Relaxed structures from a DFT study of interstitial Fe in GeAsSe (Pnna)

They can include metastable forms and reference structures, such as a clean host or a free molecule. Learned potentials proposed many of the starting structures, and made any amorphous part.

A periodic cell (As16FeGe16Se16, atomic moments summing to 2.1 μB), relaxed in r2SCAN+rVV10:
49
Lattice="10.1717 0 0 0 10.1885 0 0 0 11.9088" pbc="T T T"
Se 0.41 8.63 1.247
Se 7.227 1.515 1.348
As 8.183 5.787 1.26
Se 5.393 8.518 1.315
Se 2.181 1.606 1.373
As 2.936 5.865 1.537
As 9.854 4.031 1.586
As 4.704 4.162 1.571
Ge 1.218 0.013 2.825
Ge 9.223 7.527 2.817
Fe 6.921 7.442 2.89
Ge 6.287 10.172 2.861
Ge 3.603 2.534 3.043
Ge 8.638 2.474 3.028
Ge 6.402 5.144 3.043
Ge 3.914 7.557 3.03
Ge 1.283 4.992 3.167
As 9.695 0.774 4.446
As 2.845 9.271 4.429
As 4.615 0.815 4.456
As 7.892 9.211 4.477
Se 7.25 3.572 4.618
Se 0.388 6.662 4.582
Se 2.246 3.522 4.733
Se 5.36 6.698 4.74
Se 7.915 6.65 7.248
Se 4.673 3.476 7.288
Se 9.748 3.481 7.29
Se 2.816 6.635 7.251
As 2.105 0.909 7.533
As 7.201 0.911 7.53
As 0.366 9.329 7.516
As 5.451 9.342 7.515
Ge 3.74 5.072 8.758
Ge 8.829 5.084 8.762
Ge 1.448 7.637 8.925
Ge 6.526 7.637 8.917
Ge 6.075 2.544 8.979
Ge 0.981 2.551 8.983
Ge 3.771 0.006 9.122
Ge 8.851 0 9.126
As 0.323 5.986 10.347
As 5.405 5.978 10.343
As 7.148 4.249 10.386
As 2.063 4.252 10.393
Se 4.644 1.595 10.635
Se 9.742 1.581 10.641
Se 2.896 8.561 10.582
Se 7.947 8.571 10.589

A periodic cell (As16FeGe16Se16, atomic moments summing to 2.2 μB), relaxed in r2SCAN+rVV10:
49
Lattice="10.1717 0 0 0 10.1885 0 0 0 11.9088" pbc="T T T"
Se 0.216 8.742 1.117
Se 7.383 1.417 1.21
Se 2.153 1.641 1.316
Se 5.475 8.493 1.309
As 2.979 5.922 1.516
As 8.031 5.862 1.515
As 4.723 4.208 1.551
As 9.817 4.183 1.551
Ge 9.071 7.647 2.845
Ge 6.355 10.118 2.777
Ge 1.279 10.175 2.762
Ge 8.73 2.485 2.945
Ge 3.594 2.556 2.973
Ge 4.039 7.598 2.982
Ge 1.306 5.085 3.131
Ge 6.37 5.072 3.176
As 9.785 0.828 4.401
As 4.706 0.866 4.365
As 2.942 9.303 4.385
As 8.021 9.26 4.372
Se 0.416 6.814 4.481
Se 7.245 3.379 4.575
Se 2.217 3.538 4.659
Se 5.44 6.647 4.668
Se 4.698 3.438 7.192
Se 9.829 3.514 7.235
Se 2.801 6.723 7.188
Se 7.986 6.664 7.213
As 2.118 0.85 7.523
As 5.491 9.353 7.467
As 7.286 0.905 7.566
As 0.293 9.36 7.614
Ge 3.761 5.091 8.601
Ge 8.877 5.085 8.727
Ge 1.069 2.563 8.911
Ge 6.1 2.567 8.919
Ge 1.446 7.639 8.933
Ge 6.556 7.642 8.856
Ge 3.811 10.171 9.097
Ge 8.835 0.041 9.283
As 5.357 5.994 10.203
As 2.18 4.239 10.278
As 7.128 4.299 10.312
As 0.394 5.92 10.336
Se 4.71 1.585 10.586
Se 9.668 1.927 10.621
Se 2.909 8.569 10.572
Se 7.982 7.971 10.768
Fe 8.711 9.97 11.646

A periodic cell (As16FeGe16Se16, charge -2), relaxed in r2SCAN+rVV10:
49
Lattice="10.1717 0 0 0 10.1885 0 0 0 11.9088" pbc="T T T"
As 4.492 4.474 1
As 2.893 6.312 0.951
Fe 2.032 4.181 1.183
Se 5.402 8.641 1.339
Se 0.422 8.781 1.281
Se 7.163 1.5 1.418
Se 2.401 1.776 1.376
As 9.769 4.036 1.354
As 8.183 5.929 1.374
Ge 1.278 0.204 2.832
Ge 6.223 5.136 2.779
Ge 3.836 7.617 2.838
Ge 9.261 7.59 2.861
Ge 8.636 2.547 2.959
Ge 6.309 10.095 2.959
Ge 3.926 2.68 3.183
Ge 1.419 4.708 3.251
As 9.703 0.892 4.449
As 8.099 9.166 4.384
As 2.856 9.266 4.381
Se 7.171 3.669 4.457
Se 0.461 6.479 4.494
Se 5.257 6.559 4.451
As 4.669 0.689 4.632
Se 2.157 3.206 4.904
Se 7.932 6.614 7.195
As 5.553 9.357 7.331
Se 9.865 3.527 7.398
Se 2.873 6.487 7.398
As 7.282 0.944 7.461
As 2.149 0.977 7.547
Se 4.598 3.483 7.467
As 0.468 9.34 7.486
Ge 8.846 5.144 8.785
Ge 6.492 7.623 8.862
Ge 1.518 7.674 8.948
Ge 3.894 0.005 8.992
Ge 6.174 2.539 8.981
Ge 1.041 2.551 9.121
Ge 3.755 5.038 9.073
Ge 8.908 10.169 9.064
As 7.249 4.213 10.417
As 0.252 6.146 10.398
As 5.525 5.953 10.52
Se 8.013 8.548 10.505
Se 3.069 8.573 10.518
Se 4.819 1.477 10.608
Se 9.739 1.52 10.666
As 1.916 4.32 10.684

A periodic cell (As32FeGe32Se32, charge -2), relaxed in r2SCAN+rVV10:
97
Lattice="10.1717 10.1885 0 10.1717 -10.1885 0 10.1717 0 -11.9088" pbc="T T T"
As 23.256 -3.871 -10.934
As 14.677 4.471 -10.845
Fe 22.41 -6.002 -10.721
Se 10.563 -1.492 -10.601
Se 20.712 -1.497 -10.631
Se 25.758 -1.544 -10.603
Se 22.561 1.638 -10.61
Se 27.6 1.593 -10.552
As 19.966 -6.1 -10.516
Se 15.632 -1.637 -10.537
Se 17.365 1.496 -10.54
Se 12.628 1.751 -10.487
As 14.899 -5.963 -10.367
As 13.117 -4.251 -10.373
As 18.311 -4.25 -10.407
As 19.894 4.208 -10.389
As 18.201 6.009 -10.433
Ge 26.678 -0.007 -9.093
Ge 11.491 0.128 -9.11
Ge 21.6 0.084 -9.111
Ge 19.431 -2.603 -8.956
Ge 24.206 -2.54 -9.05
Ge 16.524 -0.089 -8.972
Ge 16.322 5.11 -9.007
Ge 19.299 7.674 -8.991
Ge 18.896 -7.639 -8.932
Ge 14.178 -2.59 -8.91
Ge 18.75 2.57 -8.944
Ge 23.968 2.573 -8.93
Ge 16.598 -5.057 -8.797
Ge 21.579 5.071 -8.797
Ge 21.755 -5.455 -8.654
Ge 14.069 2.676 -8.649
As 8.021 -0.886 -7.526
As 13.059 -0.936 -7.497
As 18.322 -0.941 -7.482
As 23.261 -0.827 -7.528
As 9.772 0.868 -7.48
As 19.921 0.937 -7.515
As 25.021 0.893 -7.497
Se 20.889 -3.644 -7.378
Se 17.3 3.608 -7.388
Se 15.416 6.613 -7.39
Se 17.492 -6.629 -7.282
Se 10.502 -3.519 -7.313
Se 15.638 -3.523 -7.265
As 14.877 0.659 -7.3
Se 22.533 3.528 -7.284
Se 12.239 3.187 -7.001
Se 7.936 -3.521 -4.686
Se 18.209 -3.507 -4.655
Se 14.87 3.492 -4.68
Se 13.064 6.687 -4.65
Se 9.767 3.49 -4.621
Se 20.044 3.54 -4.564
Se 13.052 -3.652 -4.476
As 15.714 -0.865 -4.525
As 12.308 0.89 -4.464
As 17.442 0.898 -4.47
Se 14.78 -6.671 -4.441
As 10.588 -0.886 -4.407
As 20.757 -0.854 -4.383
As 5.455 -0.848 -4.423
As 7.204 0.902 -4.414
As 22.462 0.925 -4.33
Ge 13.972 5.083 -3.179
Ge 8.883 -5.042 -3.147
Ge 8.879 5.097 -3.135
Ge 16.714 -2.562 -3.003
Ge 6.549 -2.537 -3.02
Ge 11.223 2.543 -2.993
Ge 16.333 2.568 -3.039
Ge 11.666 7.646 -2.972
Ge 11.679 -2.506 -2.915
Ge 14.032 0.011 -2.923
Ge 6.133 2.532 -2.905
Ge 11.203 -7.625 -2.818
Ge 13.95 -5.117 -2.831
Ge 3.815 0.015 -2.781
Ge 8.896 0.008 -2.834
Ge 19.047 -0.001 -2.808
As 12.308 4.222 -1.56
As 17.382 4.239 -1.569
As 15.635 5.981 -1.581
As 10.439 -4.076 -1.489
As 7.266 4.194 -1.494
As 10.567 5.978 -1.547
As 15.736 -4.216 -1.378
Se 7.947 -1.567 -1.351
Se 14.927 1.586 -1.391
Se 9.717 -8.616 -1.255
Se 2.922 -1.599 -1.31
Se 18.175 -1.605 -1.338
Se 13.188 -1.546 -1.346
Se 9.826 1.566 -1.318
As 12.121 -5.887 -1.235
Se 4.749 1.543 -1.239

A periodic cell (As16FeGe16Se16, charge -2), relaxed in r2SCAN+rVV10:
49
Lattice="10.1717 0 0 0 10.1885 0 0 0 11.9088" pbc="T T T"
As 4.702 4.309 1.161
Se 5.441 8.622 1.329
Se 0.328 8.685 1.341
Se 7.175 1.517 1.352
Se 2.282 1.603 1.438
As 2.881 5.956 1.442
As 9.83 4.173 1.54
As 8.187 6.011 1.47
Ge 1.279 0.046 2.857
Ge 8.643 2.532 2.932
Ge 6.344 5.117 2.868
Ge 3.952 7.62 2.887
Ge 6.284 10.162 2.933
Ge 9.16 7.655 3.026
Ge 3.776 2.614 3.107
Ge 1.317 5.03 3.16
As 9.736 0.93 4.43
As 2.869 9.189 4.435
Se 7.189 3.575 4.485
Se 5.386 6.579 4.474
As 8.029 9.298 4.46
As 4.595 0.738 4.577
Se 0.441 6.68 4.635
Se 2.095 3.45 4.705
Se 7.735 6.403 7.112
Se 2.819 6.647 7.138
Se 4.865 3.703 7.189
As 2.116 0.917 7.423
Se 9.663 3.418 7.388
As 0.346 9.356 7.408
As 5.554 9.383 7.413
As 7.208 1.027 7.622
Ge 3.904 5.253 8.768
Ge 1.459 7.669 8.774
Ge 1.059 2.548 8.949
Ge 8.731 5.043 8.855
Fe 6.218 5.178 8.906
Ge 6.447 7.532 8.855
Ge 3.823 0.015 8.964
Ge 6.088 2.706 9.077
Ge 8.892 10.182 9.108
As 0.317 6.072 10.245
As 2.089 4.345 10.303
Se 2.929 8.573 10.439
Se 4.491 1.69 10.52
Se 8.003 8.47 10.474
Se 10.029 1.385 10.66
As 7.549 3.859 10.719
As 6.064 5.715 11.202

A periodic cell (As16FeGe16Se16, charge -2), relaxed in r2SCAN+rVV10:
49
Lattice="10.1717 0 0 0 10.1885 0 0 0 11.9088" pbc="T T T"
Se 5.428 8.717 1.134
As 8.293 5.571 1.162
Se 0.174 8.769 1.165
Se 2.189 1.573 1.423
Se 7.243 1.599 1.456
As 10.018 3.94 1.532
As 3.056 6.014 1.63
As 4.742 4.257 1.669
Ge 8.762 7.55 2.558
Ge 1.139 10.15 2.839
Ge 6.234 0.003 2.855
Ge 6.512 5.477 2.972
Ge 8.704 2.547 3.1
Ge 3.555 2.614 3.083
Ge 1.275 5.173 3.111
Ge 4.2 7.626 3.078
Fe 6.537 7.896 3.249
Se 0.14 6.841 4.344
As 2.867 9.249 4.374
As 9.619 0.747 4.479
As 4.581 0.872 4.451
Se 7.381 3.852 4.574
Se 2.151 3.653 4.704
As 7.835 9.076 4.738
Se 5.425 6.696 5.048
Se 4.68 3.513 7.208
Se 9.831 3.535 7.323
Se 2.764 6.654 7.254
Se 8.118 6.689 7.299
As 7.226 0.925 7.441
As 5.49 9.332 7.411
As 2.138 0.898 7.519
As 0.401 9.316 7.485
Ge 3.781 5.099 8.711
Ge 8.921 5.102 8.847
Ge 6.114 2.591 8.886
Ge 6.604 7.674 8.852
Ge 1.066 2.561 8.99
Ge 1.462 7.665 8.975
Ge 3.844 0 9.074
Ge 8.89 0.052 9.061
As 5.457 6.024 10.273
As 2.171 4.251 10.41
As 7.159 4.259 10.376
As 0.419 5.98 10.438
Se 4.7 1.634 10.562
Se 9.769 1.617 10.613
Se 2.943 8.611 10.587
Se 7.931 8.686 10.552

A periodic cell (As16FeGe16Se16, charge -4), relaxed in r2SCAN+rVV10:
49
Lattice="10.1717 0 0 0 10.1885 0 0 0 11.9088" pbc="T T T"
Se 1.82 1.995 0.625
As 9.681 4.097 1.107
As 4.726 4.216 1.416
As 3.039 5.996 1.374
Se 5.349 8.785 1.437
As 8.103 6.025 1.484
Se 0.394 8.987 1.494
Se 7.276 1.53 1.729
Fe 0.953 2.708 2.562
Ge 3.581 2.262 2.666
Ge 1.352 4.999 2.844
Ge 9.2 7.67 2.912
Ge 6.382 5.131 3.007
Ge 3.898 7.68 2.961
Ge 1.086 0.406 3.203
Ge 8.931 2.438 3.243
Ge 6.279 10.128 3.174
Se 0.419 6.488 4.445
Se 2.306 3.495 4.493
As 2.805 9.261 4.534
Se 7.428 3.763 4.637
Se 5.314 6.61 4.56
As 7.907 8.928 4.576
As 4.592 0.744 4.812
As 9.453 0.589 4.897
As 5.508 9.414 7.141
Se 4.801 3.603 7.25
Se 2.957 6.717 7.29
As 2.084 0.908 7.447
As 7.249 0.924 7.413
Se 9.933 3.645 7.361
Se 8.016 6.654 7.442
As 0.416 9.262 7.426
Ge 3.853 5.122 8.831
Ge 6.171 2.553 8.881
Ge 3.857 10.15 8.876
Ge 1.081 2.536 8.995
Ge 8.921 5.095 8.957
Ge 1.454 7.589 8.969
Ge 6.458 7.719 9.023
Ge 8.876 10.13 9.005
Se 4.722 1.532 10.455
Se 9.708 1.566 10.524
As 7.229 4.107 10.452
As 2.213 4.152 10.504
As 5.55 5.89 10.469
Se 3.011 8.625 10.493
As 0.454 5.895 10.587
Se 8.122 8.591 10.622

A periodic cell (As16FeGe16Se16, charge -4), relaxed in r2SCAN+rVV10:
49
Lattice="10.1717 0 0 0 10.1885 0 0 0 11.9088" pbc="T T T"
Fe 1.198 5.44 0.577
As 9.152 4.551 0.719
As 3.365 5.951 1.08
Se 2.152 1.371 1.346
Se 0.651 7.931 1.305
Se 7.546 1.445 1.384
As 7.591 6.317 1.423
Se 5.321 8.808 1.431
As 4.825 4.017 1.46
Ge 0.978 4.606 2.738
Ge 6.477 0.011 2.929
Ge 3.613 2.447 2.899
Ge 9.06 2.696 2.858
Ge 9.106 7.462 2.921
Ge 1.294 9.969 2.92
Ge 3.919 7.595 2.991
Ge 6.334 5.056 3.077
As 8.156 9.166 4.424
As 9.818 0.81 4.482
As 4.737 0.931 4.455
Se 7.41 3.495 4.491
Se 2.321 3.563 4.537
Se 0.126 6.122 4.459
Se 5.356 6.56 4.622
As 3.011 9.338 4.553
As 7.204 0.99 7.301
Se 8.161 6.668 7.31
As 5.505 9.349 7.34
Se 10.009 3.544 7.409
Se 4.451 3.598 7.405
Se 2.707 6.623 7.446
As 0.508 9.463 7.48
As 2.212 1.054 7.645
Ge 6.12 2.627 8.815
Ge 6.601 7.695 8.781
Ge 8.875 0.162 8.935
Ge 9.029 5.13 8.924
Ge 3.637 5.133 9.076
Ge 1.313 7.747 9.104
Ge 3.902 10.171 9.077
Ge 1.165 2.663 9.231
As 7.19 4.27 10.345
As 5.555 6.103 10.329
Se 7.806 8.882 10.447
Se 5.001 1.441 10.556
Se 9.719 1.609 10.623
Se 3.023 8.596 10.599
As 10.1 6.356 10.778
As 2.341 4.056 10.938

A periodic cell (As16FeGe16Se16, charge -3, atomic moments summing to 2.6 μB), relaxed in r2SCAN+rVV10:
49
Lattice="10.1717 0 0 0 10.1885 0 0 0 11.9088" pbc="T T T"
As 3.44 5.502 0.94
Se 5.382 8.838 1.126
Se 7.445 1.551 1.434
As 5.01 3.737 1.397
Se 0.189 8.688 1.351
Se 2.008 1.528 1.542
As 9.859 4.323 1.467
As 8.051 5.973 1.455
Ge 3.842 7.474 2.428
Ge 1.589 5.5 2.641
Ge 6.253 0.053 2.833
Ge 3.564 2.564 3.021
Ge 6.39 5.008 2.989
Ge 8.954 7.667 2.989
Ge 8.878 2.598 3.079
Ge 1.206 10.152 3.154
Fe 1.699 7.835 3.304
Se 5.291 6.695 4.23
Se 2.286 3.991 4.414
As 4.596 0.9 4.454
As 7.817 9.251 4.456
As 9.602 0.794 4.649
Se 7.35 3.628 4.641
Se 0.11 6.841 4.786
As 2.917 9.306 4.794
Se 9.767 3.54 7.277
Se 7.968 6.626 7.336
Se 2.865 6.679 7.339
Se 4.716 3.57 7.355
As 0.434 9.414 7.361
As 7.196 0.941 7.517
As 2.171 0.965 7.491
As 5.474 9.336 7.518
Ge 1.045 2.59 8.928
Ge 3.775 5.138 8.87
Ge 8.891 5.066 8.878
Ge 8.938 0.015 9.022
Ge 6.103 2.567 9.017
Ge 1.363 7.674 8.967
Ge 6.584 7.676 8.957
Ge 3.763 0.003 9.127
As 5.465 6.05 10.426
As 2.126 4.2 10.468
As 7.148 4.258 10.474
As 0.382 5.909 10.509
Se 9.761 1.624 10.554
Se 2.863 8.607 10.627
Se 8.083 8.605 10.56
Se 4.674 1.589 10.652

A periodic cell (As16FeGe16Se16, charge -1, atomic moments summing to 1.3 μB), relaxed in r2SCAN+rVV10:
49
Lattice="10.1717 0 0 0 10.1885 0 0 0 11.9088" pbc="T T T"
Se 5.495 8.586 1.244
Se 7.285 1.587 1.292
Se 0.398 8.581 1.307
Se 2.17 1.608 1.367
As 4.753 4.146 1.544
As 3.012 5.881 1.511
As 8.094 5.934 1.529
As 9.833 4.2 1.589
Ge 1.287 10.166 2.819
Ge 6.37 10.171 2.768
Ge 4.069 7.619 2.894
Ge 3.632 2.53 3.015
Ge 8.699 2.52 2.973
Ge 9.167 7.612 2.977
Ge 6.399 5.088 3.129
Ge 1.345 5.087 3.168
As 4.714 0.833 4.417
As 9.781 0.858 4.419
As 2.973 9.256 4.379
As 8.029 9.291 4.381
Se 7.305 3.509 4.631
Se 0.454 6.705 4.637
Se 5.487 6.712 4.587
Se 2.272 3.534 4.688
Se 8.055 6.817 6.995
Se 9.896 3.492 7.141
Se 2.925 6.733 7.221
As 2.195 0.884 7.442
Se 5.033 3.719 7.448
As 0.387 9.33 7.402
As 7.217 0.981 7.638
As 5.556 9.361 7.562
Fe 6.676 5.491 8.532
Ge 8.912 5.113 8.572
Ge 1.103 2.578 8.831
Ge 1.453 7.664 8.84
Ge 3.869 5.279 8.862
Ge 6.58 7.685 9.049
Ge 3.795 0.008 9.087
Ge 8.968 0.022 9.081
Ge 6.193 2.534 9.254
As 0.337 5.982 10.216
As 2.109 4.286 10.282
Se 9.943 1.598 10.545
As 7.333 4.235 10.533
As 5.422 5.992 10.606
Se 8.101 8.647 10.606
Se 2.785 8.653 10.553
Se 4.525 1.62 10.668

A periodic cell (As32FeGe32Se32, charge -1, atomic moments summing to 1.3 μB), relaxed in r2SCAN+rVV10:
97
Lattice="10.1717 10.1885 0 10.1717 -10.1885 0 10.1717 0 -11.9088" pbc="T T T"
Se 15.636 -1.599 -10.617
Se 20.706 -1.613 -10.575
Se 25.782 -1.603 -10.61
Se 12.36 1.596 -10.579
Se 17.452 1.575 -10.595
Se 22.504 1.579 -10.57
Se 27.61 1.575 -10.609
Se 20.703 8.597 -10.603
As 14.871 -6.016 -10.381
As 13.133 -4.259 -10.388
As 18.224 -4.232 -10.366
As 23.283 -4.242 -10.361
As 19.961 4.204 -10.352
As 18.219 5.953 -10.355
As 19.971 -5.978 -10.348
As 14.871 4.216 -10.348
Ge 11.448 -0.009 -9.107
Ge 16.533 -0.014 -9.111
Ge 21.611 -0.016 -9.088
Ge 26.7 -0.016 -9.117
Ge 14.213 -2.563 -8.962
Ge 18.853 -7.654 -8.946
Ge 19.295 -2.564 -8.903
Ge 24.375 -2.562 -8.938
Ge 13.777 2.548 -8.916
Ge 18.852 2.54 -8.927
Ge 23.941 2.536 -8.917
Ge 19.308 7.631 -8.925
Ge 16.533 -5.109 -8.784
Ge 21.641 5.086 -8.764
Ge 21.627 -5.1 -8.732
Ge 16.539 5.103 -8.748
As 8.027 -0.883 -7.502
As 13.126 -0.893 -7.514
As 18.194 -0.875 -7.487
As 23.292 -0.889 -7.495
As 9.773 0.867 -7.513
As 14.866 0.863 -7.506
As 19.94 0.87 -7.492
As 25.037 0.856 -7.501
Se 17.438 -6.693 -7.286
Se 10.584 -3.494 -7.282
Se 15.626 -3.512 -7.292
Se 17.45 3.512 -7.263
Se 22.527 3.499 -7.259
Se 15.642 6.716 -7.27
Se 20.725 -3.503 -7.239
Se 12.4 3.523 -7.235
Se 8.049 -3.404 -4.89
Se 14.887 -6.673 -4.653
Se 13.081 -3.483 -4.658
Se 9.778 3.513 -4.668
Se 20.071 3.461 -4.737
Se 18.12 -3.501 -4.645
Se 13.066 6.689 -4.601
As 5.5 -0.863 -4.366
As 10.542 -0.861 -4.431
As 20.723 -0.867 -4.433
As 15.648 -0.839 -4.357
As 7.207 0.899 -4.403
As 12.307 0.879 -4.415
As 22.49 0.86 -4.428
Se 15.152 3.712 -4.448
As 17.356 0.934 -4.314
Fe 16.838 5.459 -3.37
Ge 8.906 -5.1 -3.31
Ge 13.964 -5.082 -3.167
Ge 8.871 5.097 -3.165
Ge 11.231 -7.645 -3.016
Ge 11.618 -2.556 -3.013
Ge 16.737 -2.535 -2.962
Ge 6.11 2.56 -2.972
Ge 11.206 2.567 -3.009
Ge 14.004 5.228 -2.982
Ge 11.628 7.664 -2.983
Ge 6.556 -2.528 -2.903
Ge 3.802 0.007 -2.804
Ge 8.887 0.024 -2.813
Ge 13.933 -0.002 -2.779
Ge 19.081 0.002 -2.806
Ge 16.363 2.513 -2.697
As 12.275 -5.941 -1.58
As 10.486 -4.241 -1.639
As 15.624 -4.206 -1.552
As 7.202 4.239 -1.552
As 10.529 5.984 -1.564
As 12.262 4.228 -1.544
As 7.316 -5.992 -1.375
Se 9.862 -8.629 -1.322
As 5.428 -4.183 -1.306
Se 13.01 -1.609 -1.323
Se 18.177 -1.594 -1.314
Se 2.802 -1.514 -1.3
Se 8.012 -1.543 -1.302
Se 4.671 1.634 -1.314
Se 9.803 1.627 -1.333
Se 14.733 1.586 -1.235

A periodic cell (As16FeGe16Se16, charge -1, atomic moments summing to 1.4 μB), relaxed in r2SCAN+rVV10:
49
Lattice="10.1717 0 0 0 10.1885 0 0 0 11.9088" pbc="T T T"
As 8.377 5.618 1.139
Se 0.294 8.809 1.185
Se 2.302 1.606 1.412
Se 5.427 8.568 1.395
Se 7.191 1.559 1.505
As 10.007 3.883 1.486
As 2.996 5.921 1.517
As 4.819 4.288 1.619
Ge 8.98 7.536 2.605
Ge 1.177 0.072 2.831
Ge 6.616 5.453 2.962
Ge 3.886 7.665 2.992
Ge 3.69 2.62 3.075
Ge 8.669 2.578 3.075
Ge 1.297 5.053 3.071
Ge 6.35 10.185 3.062
Fe 6.829 7.928 3.453
Se 0.3 6.754 4.367
As 2.796 9.314 4.433
As 4.591 0.866 4.531
As 9.755 0.947 4.507
Se 7.374 3.856 4.595
Se 2.247 3.624 4.688
Se 5.216 6.756 4.795
As 8.112 9.28 4.831
Se 4.667 3.489 7.261
Se 9.796 3.517 7.317
Se 2.779 6.641 7.284
Se 7.991 6.675 7.285
As 7.196 0.894 7.499
As 0.386 9.308 7.537
As 5.446 9.321 7.483
As 2.114 0.896 7.585
Ge 3.756 5.075 8.757
Ge 8.868 5.1 8.808
Ge 6.105 2.573 8.939
Ge 6.551 7.655 8.911
Ge 1 2.562 9.018
Ge 1.474 7.663 8.992
Ge 3.824 0.014 9.137
Ge 8.861 0.019 9.114
As 5.427 5.995 10.33
As 2.096 4.26 10.421
As 7.158 4.257 10.392
As 0.358 6.001 10.408
Se 4.709 1.621 10.626
Se 9.717 1.613 10.648
Se 2.962 8.582 10.616
Se 7.932 8.619 10.595

A periodic cell (As32FeGe32Se32, charge -1, atomic moments summing to 1.4 μB), relaxed in r2SCAN+rVV10:
97
Lattice="10.1717 10.1885 0 10.1717 -10.1885 0 10.1717 0 -11.9088" pbc="T T T"
As 18.53 5.67 -10.798
Se 20.683 8.74 -10.711
Se 15.636 -1.568 -10.603
Se 20.689 -1.537 -10.589
Se 22.641 1.513 -10.6
Se 17.412 1.616 -10.601
Se 12.377 1.687 -10.551
Se 25.771 -1.655 -10.532
Se 27.615 1.496 -10.482
As 20.198 3.943 -10.487
As 14.911 -5.987 -10.36
As 13.178 -4.228 -10.414
As 19.911 -5.974 -10.33
As 18.199 -4.195 -10.347
As 23.269 -4.198 -10.341
As 14.927 4.343 -10.334
Ge 19.159 7.53 -9.278
Ge 11.404 0.05 -9.129
Ge 16.52 0.029 -9.105
Ge 21.599 0.043 -9.079
Ge 14.201 -2.529 -8.958
Ge 18.849 2.592 -8.964
Ge 16.778 5.441 -8.994
Ge 18.842 -7.636 -8.862
Ge 19.296 -2.516 -8.927
Ge 24.275 -2.505 -8.866
Ge 26.723 -0.038 -8.916
Ge 13.83 2.644 -8.906
Ge 23.967 2.554 -8.917
Ge 21.649 5.081 -8.857
Ge 21.604 -5.095 -8.755
Ge 16.533 -5.057 -8.74
Fe 17.016 7.911 -8.421
Se 10.457 -3.468 -7.529
As 13.09 -0.849 -7.543
As 18.185 -0.849 -7.498
As 9.811 0.918 -7.456
As 14.849 0.895 -7.505
As 19.902 0.923 -7.509
As 23.23 -0.814 -7.438
As 25.005 0.906 -7.446
Se 17.549 3.811 -7.409
Se 15.605 -3.459 -7.265
Se 20.718 -3.471 -7.271
Se 22.548 3.557 -7.294
Se 17.434 -6.619 -7.226
Se 12.394 3.569 -7.235
As 8.148 -0.864 -7.092
Se 15.416 6.722 -7.099
Se 14.825 -6.697 -4.661
Se 7.994 -3.511 -4.645
Se 13.028 -3.508 -4.63
Se 18.151 -3.498 -4.635
Se 9.794 3.505 -4.636
Se 14.886 3.509 -4.648
Se 19.963 3.507 -4.643
Se 13.043 6.688 -4.641
As 5.456 -0.87 -4.422
As 10.565 -0.885 -4.395
As 15.628 -0.864 -4.396
As 20.714 -0.857 -4.383
As 7.205 0.867 -4.44
As 12.294 0.878 -4.396
As 17.38 0.879 -4.411
As 22.458 0.89 -4.397
Ge 13.96 -5.097 -3.154
Ge 13.964 5.099 -3.159
Ge 8.888 -5.093 -3.144
Ge 8.885 5.1 -3.144
Ge 11.193 -7.629 -2.962
Ge 6.566 -2.539 -3.002
Ge 16.727 -2.541 -2.978
Ge 6.114 2.559 -3.013
Ge 11.202 2.553 -2.962
Ge 16.295 2.559 -2.98
Ge 11.652 7.659 -2.97
Ge 11.651 -2.539 -2.945
Ge 3.809 0.023 -2.806
Ge 8.877 0.011 -2.82
Ge 13.967 0.016 -2.789
Ge 19.039 0.015 -2.784
As 15.629 -4.211 -1.552
As 7.196 4.225 -1.564
As 15.638 5.989 -1.568
As 12.295 -5.957 -1.531
As 10.545 -4.212 -1.526
As 12.292 4.242 -1.541
As 17.377 4.235 -1.544
As 10.549 5.997 -1.543
Se 9.761 -8.567 -1.3
Se 2.91 -1.572 -1.322
Se 7.956 -1.57 -1.327
Se 13.085 -1.583 -1.293
Se 18.109 -1.567 -1.297
Se 4.706 1.626 -1.321
Se 9.777 1.594 -1.309
Se 14.899 1.601 -1.302

A periodic cell (As16FeGe16Se16, charge +1, atomic moments summing to 2.8 μB), relaxed in r2SCAN+rVV10:
49
Lattice="10.1717 0 0 0 10.1885 0 0 0 11.9088" pbc="T T T"
Se 7.23 1.431 1.145
Se 5.39 8.472 1.319
Se 2.115 1.578 1.373
Se 0.361 8.585 1.356
As 9.779 4.21 1.546
As 4.681 4.198 1.589
As 2.913 5.894 1.601
As 8.026 5.92 1.582
Ge 6.309 10.116 2.728
Ge 8.623 2.43 2.771
Ge 1.306 10.134 2.867
Ge 3.571 2.526 3.006
Ge 3.997 7.57 3.027
Ge 9.118 7.596 2.995
Ge 1.24 5.035 3.214
Ge 6.331 5.111 3.189
As 4.694 0.841 4.387
As 9.631 0.832 4.352
As 7.925 9.23 4.379
Se 7.087 3.21 4.482
As 2.945 9.267 4.469
Se 2.186 3.468 4.7
Se 0.326 6.645 4.683
Se 5.436 6.656 4.717
Fe 8.611 2.213 6.148
Se 10.025 3.781 7.245
Se 4.744 3.579 7.277
Se 2.905 6.787 7.255
Se 8.012 6.803 7.29
As 2.159 0.98 7.515
As 0.397 9.416 7.537
As 5.503 9.411 7.499
As 7.251 0.991 7.714
Ge 3.82 5.197 8.737
Ge 8.89 5.223 8.805
Ge 1.501 7.722 8.941
Ge 6.588 7.745 8.95
Ge 1.115 2.64 8.988
Ge 6.075 2.677 9.032
Ge 3.81 0.079 9.116
Ge 8.95 0.054 9.219
As 5.456 6.082 10.348
As 2.17 4.349 10.388
As 7.205 4.357 10.406
As 0.398 6.074 10.386
Se 4.631 1.693 10.642
Se 9.77 1.777 10.602
Se 2.901 8.684 10.604
Se 7.981 8.657 10.664
